Relaxed structures: ScInSSe

In ScInSSe, every Sc atom was replaced by Ga or Y. Each began in the structure of ScInSSe, and the atoms and the lattice relaxed within its symmetry.

ScInSSe (R3m), relaxed in SCAN+rVV10 (VASP):
{"group": "R3m", "cell": {"a": 3.819, "c": 23.076}, "sites": [["In", "3a", 0, 0, 0.1701], ["S", "3a", 0, 0, 0.3891], ["Sc", "3a", 0, 0, 0.9999], ["Se", "3a", 0, 0, 0.5947]]}

GaInSSe (R3m), relaxed in PBEsol (Quantum ESPRESSO):
{"group": "R3m", "cell": {"a": 3.674, "c": 21.772}, "sites": [["Ga", "3a", 0, 0, 0.9989], ["In", "3a", 0, 0, 0.1618], ["S", "3a", 0, 0, 0.3947], ["Se", "3a", 0, 0, 0.5984]]}

GaInSSe (R3m), relaxed in r2SCAN (VASP) (doubtful: the cell's symmetry or starting geometry may have kept it from a lower structure):
{"group": "R3m", "cell": {"a": 3.698, "c": 22.447}, "sites": [["Ga", "3a", 0, 0, 0.999], ["In", "3a", 0, 0, 0.1608], ["S", "3a", 0, 0, 0.3926], ["Se", "3a", 0, 0, 0.6014]]}

YInSSe (R3m), relaxed in SCAN+rVV10 (VASP):
{"group": "R3m", "cell": {"a": 4.044, "c": 23.22}, "sites": [["In", "3a", 0, 0, 0.1712], ["S", "3a", 0, 0, 0.3911], ["Se", "3a", 0, 0, 0.5912], ["Y", "3a", 0, 0, 0.0003]]}

GaInSSe (R3m), held on the lattice of ScInSSe, relaxed in SCAN+rVV10 (VASP):
{"group": "R3m", "cell": {"a": 3.819, "c": 23.077}, "sites": [["Ga", "3a", 0, 0, 0.0001], ["In", "3a", 0, 0, 0.8244], ["S", "3a", 0, 0, 0.6178], ["Se", "3a", 0, 0, 0.404]]}
